Computed properties of TaW6 (Fmmm)

TaW6 was built from TiW6 (Fmmm; itself made from W by substitution) by replacing Ti by Ta.

How was it computed?
The geometry is from PBE (VASP, 450 eV cutoff) under symmetry constraints. Values from the machine-learned potential PET-OMAD-S follow a separate relaxation.

Computing times, on virtual CPUs of a shared server
Method | k-points | One run
PBE (VASP) | 15×15×15 | 3.9 min on 12 CPUs
r2SCAN (VASP) | 15×15×15 | 7 min on 8 CPUs
PET-OMAD-S | n/a | under 1 s on 1 CPU
One run is the wall time to compute the 7-atom cell from scratch, at fixed geometry with those k-points, plus any analysis of its bands, orbitals and charges, which differs between methods.

The density of states is a broadened average over interpolated bands, and can be 20% or more from the value at the Fermi level itself.

Where are the atoms?
The crystal is orthorhombic, Fmmm (No. 69), with a = 3.199 Å, b = 4.536 Å, c = 31.653 Å. Its sites are Ta 4a (0, 0, 0); W 8i (0, 0, 0.4266), 8i (0, 0, 0.1439), 8i (0, 0, 0.2854).

What does the calculation predict?
Formation energy (eV/atom): PBE gives −0.032, PET-OMAD-S gives −0.019
Volume per atom (Å³): PBE gives 16.40, PET-OMAD-S gives 15.94
Bulk modulus (GPa): PET-OMAD-S gives 276
Density of states at E_F (states/eV per atom): PBE gives 0.39

It has no band gap in PBE, and the states at the Fermi level are mainly W d.

What is known of its stability?
At 0 K, PET-OMAD-S finds no imaginary vibration at the zone centre.